MgCuZn2O4 (Cm)

This crystal was modelled from MgCdZn2O4 (Cm; itself made from ZnO by substitution) by replacing Cd by Cu.

We optimised the atoms and lattice with plane-wave PBEsol in VASP, keeping the symmetry. For comparison we relaxed it with the machine-learned potential MACE-MPA-0.

Computing times, on virtual CPUs of a shared server
Method | k-points | One run
PBEsol (VASP) | 12×8×12 | 3.7 min on 12 CPUs
MACE-MPA-0 | n/a | under 1 s on 1 CPU
One run is the wall time to compute the 8-atom cell from scratch, at fixed geometry with those k-points, plus any analysis of its bands, orbitals and charges, which differs between methods.

The density of states is a broadened average over interpolated bands, and can be 20% or more from the value at the Fermi level itself. PBEsol often misses the gap of magnetic compounds like this one. The spins were started parallel, and another order may lie lower.

Property | PBEsol | MACE-MPA-0
Formation energy (eV/atom) | −1.499 | −1.590
Spin moment per atom (μB) | 0.12 | n/a
Volume per atom (Å³) | 11.74 | 12.25
Bulk modulus (GPa) | n/a | 120
Density of states at E_F (states/eV per atom) | 0.38 | n/a

It has no band gap in PBEsol, and the states at the Fermi level are mainly Cu d and O p.

At 0 K, MACE-MPA-0 finds no imaginary vibration in a supercell of 16 atoms.

The crystal is monoclinic (Cm). Its primitive cell in fractional coordinates:
a, b, c = 3.239, 5.603, 6.096 Å; α, β, γ = 62.82°, 105.41°, 90°
O 0.9385 0.3938 0.877
O 0.1918 0.4721 0.3837
O 0.4433 0.889 0.8866
O 0.6911 0.973 0.3823
Mg 0.7472 0.5824 0.4945
Zn 0.2493 0.0841 0.4985
Zn 0.5006 0.1729 0.0011
Cu 0.9988 0.672 0.9976